Relaxed structures: RbCuCl3

Films of RbCuCl3 with (100) faces were cut to different thicknesses. Each has the bulk's composition, and bare surfaces. Indices refer to the conventional cell of the ordered crystal (I4/mmm). The in-plane lattice was held at the bulk's, and all atoms relaxed.

RbCuCl3 (I4/mmm), relaxed in PBEsol:
{"group": "I4/mmm", "cell": {"a": 6.778, "c": 10.121}, "sites": [["Cl", "4e", 0, 0, 0.217], ["Cl", "8h", 0.2339, 0.2339, 0.5], ["Cu", "2a", 0, 0, 0], ["Cu", "2b", 0, 0, 0.5], ["Rb", "4d", 0, 0.5, 0.25]]}

The (100) surface of RbCuCl3 (I4/mmm), 6.8 Å film, relaxed in r2SCAN:
20
Lattice="6.8643 0 0 0 10.2782 0 0 0 19.5569" pbc="T T F"
Cl 1.831 0 6.535
Cl 5.033 0 6.535
Cl 3.432 3.039 7.924
Cl 3.432 7.239 7.924
Cu 3.432 0 8.035
Rb 0 2.355 8.063
Rb 0 7.924 8.063
Cu 3.432 5.139 8.392
Cl 1.898 0 9.702
Cl 4.966 0 9.702
Cl 1.534 5.139 9.855
Cl 5.331 5.139 9.855
Cu 0 0 11.165
Rb 3.432 2.785 11.494
Cu 0 5.139 11.522
Rb 3.432 7.494 11.494
Cl 0 2.1 11.633
Cl 0 8.178 11.633
Cl 1.601 5.139 13.022
Cl 5.263 5.139 13.022

The (100) surface of RbCuCl3 (I4/mmm), 6.8 Å film, relaxed in PBEsol:
20
Lattice="6.7779 0 0 0 10.1236 0 0 0 19.5569" pbc="T T F"
Cl 1.798 0 6.569
Cl 4.98 0 6.569
Cl 3.389 2.978 7.924
Cl 3.389 7.146 7.924
Cu 3.389 0 8.062
Rb 0 2.311 8.087
Rb 0 7.813 8.087
Cu 3.389 5.062 8.385
Cl 1.873 0 9.718
Cl 4.904 0 9.718
Cl 1.515 5.062 9.839
Cl 5.262 5.062 9.839
Cu 0 0 11.172
Rb 3.389 2.751 11.469
Cu 0 5.062 11.495
Rb 3.389 7.373 11.469
Cl 0 2.084 11.633
Cl 0 8.04 11.633
Cl 1.591 5.062 12.988
Cl 5.187 5.062 12.988

The (100) surface of RbCuCl3 (I4/mmm), 10.2 Å film, relaxed in r2SCAN:
30
Lattice="6.8643 0 0 0 10.2782 0 0 0 22.9464" pbc="T T F"
Cl 1.855 0 6.496
Cl 5.009 0 6.496
Cl 3.432 3.036 7.845
Cl 3.432 7.242 7.845
Cu 3.432 0 8.01
Rb 0 2.383 8.023
Rb 0 7.895 8.023
Cu 3.432 5.139 8.36
Cl 1.876 0 9.633
Cl 4.988 0 9.633
Cl 1.577 5.139 9.86
Cl 5.287 5.139 9.86
Cu 0 0 11.473
Cl 0 2.194 11.473
Rb 3.432 2.587 11.473
Cu 0 5.139 11.473
Rb 3.432 7.691 11.473
Cl 0 8.084 11.473
Cl 1.577 5.139 13.086
Cl 5.287 5.139 13.086
Cl 1.876 0 13.314
Cl 4.988 0 13.314
Cu 3.432 5.139 14.587
Cu 3.432 0 14.937
Rb 0 2.383 14.924
Rb 0 7.895 14.924
Cl 3.432 3.036 15.102
Cl 3.432 7.242 15.102
Cl 1.855 0 16.451
Cl 5.009 0 16.451

The (100) surface of RbCuCl3 (I4/mmm), 10.2 Å film, relaxed in PBEsol:
30
Lattice="6.7779 0 0 0 10.1236 0 0 0 22.9464" pbc="T T F"
Cl 1.82 0 6.56
Cl 4.958 0 6.56
Cl 3.389 2.977 7.86
Cl 3.389 7.146 7.86
Cu 3.389 0 8.066
Rb 0 2.349 8.062
Rb 0 7.775 8.062
Cu 3.389 5.062 8.372
Cl 1.845 0 9.677
Cl 4.933 0 9.677
Cl 1.559 5.062 9.869
Cl 5.219 5.062 9.869
Cu 0 0 11.473
Cl 0 2.181 11.473
Rb 3.389 2.565 11.473
Cu 0 5.062 11.473
Rb 3.389 7.559 11.473
Cl 0 7.943 11.473
Cl 1.559 5.062 13.078
Cl 5.219 5.062 13.078
Cl 1.845 0 13.27
Cl 4.933 0 13.27
Cu 3.389 5.062 14.574
Cu 3.389 0 14.881
Rb 0 2.349 14.885
Rb 0 7.775 14.885
Cl 3.389 2.977 15.087
Cl 3.389 7.146 15.087
Cl 1.82 0 16.387
Cl 4.958 0 16.387

The (100) surface of RbCuCl3 (I4/mmm), 13.6 Å film, relaxed in r2SCAN:
40
Lattice="6.8643 0 0 0 10.2782 0 0 0 26.336" pbc="T T F"
Cl 1.852 0 6.458
Cl 5.012 0 6.458
Cl 3.432 3.048 7.838
Cl 3.432 7.23 7.838
Cu 3.432 0 7.977
Rb 0 2.346 7.987
Rb 0 7.932 7.987
Cu 3.432 5.139 8.36
Cl 1.875 0 9.603
Cl 4.99 0 9.603
Cl 1.559 5.139 9.817
Cl 5.306 5.139 9.817
Cu 0 0 11.435
Cl 0 2.204 11.407
Cu 0 5.139 11.445
Cl 0 8.074 11.407
Rb 3.432 2.547 11.463
Rb 3.432 7.731 11.463
Cl 1.605 5.139 13.022
Cl 5.259 5.139 13.022
Cl 1.827 0 13.314
Cl 5.037 0 13.314
Cu 3.432 0 14.891
Rb 0 2.592 14.873
Cl 3.432 2.935 14.929
Cu 3.432 5.139 14.901
Cl 3.432 7.343 14.929
Rb 0 7.686 14.873
Cl 1.873 0 16.519
Cl 4.991 0 16.519
Cl 1.557 5.139 16.733
Cl 5.307 5.139 16.733
Cu 0 0 17.976
Rb 3.432 2.793 18.349
Rb 3.432 7.485 18.349
Cu 0 5.139 18.359
Cl 0 2.091 18.498
Cl 0 8.187 18.498
Cl 1.58 5.139 19.877
Cl 5.284 5.139 19.877

The (100) surface of RbCuCl3 (I4/mmm), 13.6 Å film, relaxed in PBEsol:
40
Lattice="6.7779 0 0 0 10.1236 0 0 0 26.336" pbc="T T F"
Cl 1.818 0 6.53
Cl 4.96 0 6.53
Cl 3.389 2.987 7.874
Cl 3.389 7.137 7.874
Cu 3.389 0 8.042
Rb 0 2.308 8.043
Rb 0 7.816 8.043
Cu 3.389 5.062 8.393
Cl 1.843 0 9.657
Cl 4.934 0 9.657
Cl 1.541 5.062 9.847
Cl 5.237 5.062 9.847
Cl 0 2.188 11.425
Cl 0 7.936 11.425
Cu 0 0 11.457
Rb 3.389 2.513 11.477
Cu 0 5.062 11.467
Rb 3.389 7.611 11.477
Cl 1.593 5.062 13.034
Cl 5.185 5.062 13.034
Cl 1.796 0 13.302
Cl 4.982 0 13.302
Cu 3.389 0 14.869
Rb 0 2.549 14.859
Cl 3.389 2.874 14.911
Cu 3.389 5.062 14.878
Cl 3.389 7.249 14.911
Rb 0 7.575 14.859
Cl 1.848 0 16.489
Cl 4.93 0 16.489
Cl 1.546 5.062 16.679
Cl 5.232 5.062 16.679
Cu 0 0 17.943
Rb 3.389 2.754 18.293
Cu 0 5.062 18.294
Rb 3.389 7.369 18.293
Cl 0 2.075 18.462
Cl 0 8.048 18.462
Cl 1.571 5.062 19.806
Cl 5.207 5.062 19.806
